Relaxed structures: Bi5SbTe9

In Bi5SbTe9, a fraction x of the Te atoms was replaced by S. Every composition used one cell of 15 atoms with 9 of these sites, and the atoms and the lattice relaxed.

Bi5SbTe9 (Cm), relaxed in r2SCAN+D3(BJ) (VASP):
{"group": "Cm", "cell": {"a": 22.742, "b": 4.367, "c": 10.813, "beta": 103.62}, "sites": [["Bi", "2a", 0.0335, 0.5, 0.8043], ["Bi", "2a", 0.2002, 0, 0.8094], ["Bi", "2a", 0.2986, 0.5, 0.194], ["Bi", "2a", 0.3678, 0.5, 0.8074], ["Bi", "2a", 0.467, 0, 0.1937], ["Sb", "2a", 0.1334, 0, 0.1924], ["Te", "2a", 0.0011, 0, 0.0005], ["Te", "2a", 0.0716, 0, 0.6412], ["Te", "2a", 0.0984, 0.5, 0.3514], ["Te", "2a", 0.1658, 0.5, 0.0032], ["Te", "2a", 0.238, 0.5, 0.646], ["Te", "2a", 0.2582, 0, 0.3551], ["Te", "2a", 0.3336, 0, 0.0021], ["Te", "2a", 0.4038, 0, 0.6418], ["Te", "2a", 0.429, 0.5, 0.3574]]}

Bi5SbTe9 (Cm), relaxed in rev-vdW-DF2 (VASP):
{"group": "Cm", "cell": {"a": 22.898, "b": 4.396, "c": 10.642, "beta": 103.93}, "sites": [["Bi", "2a", 0.0325, 0.5, 0.8026], ["Bi", "2a", 0.1326, 0, 0.1961], ["Bi", "2a", 0.201, 0, 0.802], ["Bi", "2a", 0.3002, 0.5, 0.1939], ["Bi", "2a", 0.467, 0, 0.2002], ["Sb", "2a", 0.3664, 0.5, 0.804], ["Te", "2a", 0.0701, 0, 0.6341], ["Te", "2a", 0.0973, 0.5, 0.3671], ["Te", "2a", 0.1664, 0.5, 0.9981], ["Te", "2a", 0.2404, 0.5, 0.636], ["Te", "2a", 0.2629, 0, 0.3621], ["Te", "2a", 0.3344, 0, 0.9967], ["Te", "2a", 0.4009, 0, 0.6395], ["Te", "2a", 0.4293, 0.5, 0.3679], ["Te", "2a", 0.4987, 0.5, 0.9997]]}

Bi5SbTe8S (Cm), relaxed in rev-vdW-DF2 (VASP):
{"group": "Cm", "cell": {"a": 22.674, "b": 4.357, "c": 10.536, "beta": 103.72}, "sites": [["Bi", "2a", 0.0316, 0.5, 0.8027], ["Bi", "2a", 0.138, 0, 0.2007], ["Bi", "2a", 0.202, 0, 0.7949], ["Bi", "2a", 0.296, 0.5, 0.2016], ["Bi", "2a", 0.468, 0, 0.208], ["S", "2a", 0.2577, 0, 0.3317], ["Sb", "2a", 0.3665, 0.5, 0.807], ["Te", "2a", 0.0006, 0, 0.0061], ["Te", "2a", 0.0694, 0, 0.6307], ["Te", "2a", 0.1009, 0.5, 0.3733], ["Te", "2a", 0.1664, 0.5, 0.9934], ["Te", "2a", 0.2433, 0.5, 0.6277], ["Te", "2a", 0.3335, 0, 0.0074], ["Te", "2a", 0.3986, 0, 0.6385], ["Te", "2a", 0.4275, 0.5, 0.376]]}

Bi5SbTe4S5 (Cm), relaxed in rev-vdW-DF2 (VASP):
{"group": "Cm", "cell": {"a": 21.526, "b": 4.179, "c": 10.135, "beta": 100.97}, "sites": [["Bi", "2a", 0.0313, 0.5, 0.8096], ["Bi", "2a", 0.1997, 0, 0.7834], ["Bi", "2a", 0.2971, 0.5, 0.1798], ["Bi", "2a", 0.3729, 0.5, 0.8197], ["Bi", "2a", 0.4653, 0, 0.1876], ["S", "2a", 0.0743, 0, 0.664], ["S", "2a", 0.2516, 0, 0.3222], ["S", "2a", 0.3325, 0, 0.0005], ["S", "2a", 0.4084, 0, 0.6715], ["S", "2a", 0.4995, 0.5, 0.9945], ["Sb", "2a", 0.134, 0, 0.2046], ["Te", "2a", 0.0944, 0.5, 0.3825], ["Te", "2a", 0.1648, 0.5, 0.9963], ["Te", "2a", 0.2482, 0.5, 0.6102], ["Te", "2a", 0.4262, 0.5, 0.3737]]}

Bi5SbTe2S7 (Cm), relaxed in rev-vdW-DF2 (VASP):
{"group": "Cm", "cell": {"a": 21.28, "b": 4.097, "c": 9.848, "beta": 103.55}, "sites": [["Bi", "2a", 0.0357, 0.5, 0.8133], ["Bi", "2a", 0.1345, 0, 0.1942], ["Bi", "2a", 0.2029, 0, 0.8121], ["Bi", "2a", 0.2983, 0.5, 0.1878], ["Bi", "2a", 0.4632, 0, 0.1863], ["S", "2a", 0.001, 0, 0.0015], ["S", "2a", 0.0741, 0, 0.6634], ["S", "2a", 0.1692, 0.5, 0.9951], ["S", "2a", 0.245, 0.5, 0.6605], ["S", "2a", 0.26, 0, 0.3401], ["S", "2a", 0.3308, 0, 0.999], ["S", "2a", 0.4255, 0.5, 0.3374], ["Sb", "2a", 0.3633, 0.5, 0.8043], ["Te", "2a", 0.0977, 0.5, 0.3859], ["Te", "2a", 0.3991, 0, 0.6192]]}

Bi5SbS9 (Cm), relaxed in rev-vdW-DF2 (VASP):
{"group": "Cm", "cell": {"a": 20.862, "b": 4.01, "c": 9.575, "beta": 104.06}, "sites": [["Bi", "2a", 0.032, 0.5, 0.7989], ["Bi", "2a", 0.1332, 0, 0.1999], ["Bi", "2a", 0.201, 0, 0.7999], ["Bi", "2a", 0.3005, 0.5, 0.199], ["Bi", "2a", 0.4669, 0, 0.2003], ["S", "2a", 0.0004, 0, 0.0003], ["S", "2a", 0.0712, 0, 0.6424], ["S", "2a", 0.0959, 0.5, 0.3582], ["S", "2a", 0.1663, 0.5, 0.996], ["S", "2a", 0.2434, 0.5, 0.6449], ["S", "2a", 0.262, 0, 0.3562], ["S", "2a", 0.3331, 0, 0.998], ["S", "2a", 0.4, 0, 0.6477], ["S", "2a", 0.4288, 0.5, 0.3584], ["Sb", "2a", 0.3654, 0.5, 0.7999]]}
